Relaxed structures: HfCoPtIn

One point defect at a time was put into HfCoPtIn: Co vacancy; Hf-on-Co antisite; In vacancy. The perfect cell has 32 atoms. Its lattice was held, and the atoms relaxed.

HfCoPtIn (R3m), spin-polarized, relaxed in PBEsol:
{"group": "R3m", "cell": {"a": 4.514, "c": 11.056}, "sites": [["Co", "3a", 0, 0, 0.7492], ["Hf", "3a", 0, 0, 0.0002], ["In", "3a", 0, 0, 0.5001], ["Pt", "3a", 0, 0, 0.2505]]}

A neutral Co vacancy in HfCoPtIn (R3m), 32-atom cell, spin-polarized, relaxed in PBEsol:
{"group": "R3m", "cell": {"a": 9.029, "c": 22.112}, "sites": [["Co", "3a", 0, 0, 0.1254], ["Co", "9b", 0.0001, 0.5, 0.6253], ["Co", "9b", 0.0009, 0.5005, 0.125], ["Hf", "3a", 0, 0, 0.5003], ["Hf", "3a", 0, 0, 0], ["Hf", "9b", 0.0005, 0.5003, 0.5], ["Hf", "9b", 0.1673, 0.3347, 0.3331], ["In", "3a", 0, 0, 0.2498], ["In", "3a", 0, 0, 0.7493], ["In", "9b", 0.0005, 0.5002, 0.75], ["In", "9b", 0.0018, 0.5009, 0.2501], ["Pt", "3a", 0, 0, 0.3748], ["Pt", "3a", 0, 0, 0.8751], ["Pt", "9b", 0.0002, 0.5001, 0.8748], ["Pt", "9b", 0.1669, 0.3337, 0.7082]]}

A neutral Hf-on-Co antisite in HfCoPtIn (R3m), 32-atom cell, spin-polarized, relaxed in PBEsol:
{"group": "R3m", "cell": {"a": 9.029, "c": 22.112}, "sites": [["Co", "3a", 0, 0, 0.1261], ["Co", "9b", 0.002, 0.501, 0.6253], ["Co", "9b", 0.1667, 0.3334, 0.4582], ["Hf", "3a", 0, 0, 0.0011], ["Hf", "3a", 0, 0, 0.4945], ["Hf", "3a", 0, 0, 0.6255], ["Hf", "9b", 0.0151, 0.5075, 0.0015], ["Hf", "9b", 0.168, 0.336, 0.8331], ["In", "3a", 0, 0, 0.2482], ["In", "3a", 0, 0, 0.7547], ["In", "9b", 0.0064, 0.5032, 0.7505], ["In", "9b", 0.1723, 0.3446, 0.5817], ["Pt", "3a", 0, 0, 0.3752], ["Pt", "3a", 0, 0, 0.8751], ["Pt", "9b", 0.0061, 0.503, 0.3735], ["Pt", "9b", 0.1693, 0.3386, 0.2092]]}

A neutral In vacancy in HfCoPtIn (R3m), 32-atom cell, spin-polarized, relaxed in PBEsol:
{"group": "R3m", "cell": {"a": 9.029, "c": 22.112}, "sites": [["Co", "3a", 0, 0, 0.1273], ["Co", "3a", 0, 0, 0.6253], ["Co", "9b", 0.0003, 0.5001, 0.1254], ["Co", "9b", 0.1723, 0.3446, 0.9571], ["Hf", "3a", 0, 0, 0.5002], ["Hf", "3a", 0, 0, 0.9998], ["Hf", "9b", 0.0042, 0.5021, 0.9988], ["Hf", "9b", 0.1695, 0.339, 0.8346], ["In", "3a", 0, 0, 0.7499], ["In", "9b", 0.0006, 0.5003, 0.2499], ["In", "9b", 0.1672, 0.3344, 0.0835], ["Pt", "3a", 0, 0, 0.3711], ["Pt", "3a", 0, 0, 0.8744], ["Pt", "9b", 0, 0.5, 0.375], ["Pt", "9b", 0.0098, 0.5049, 0.8763]]}
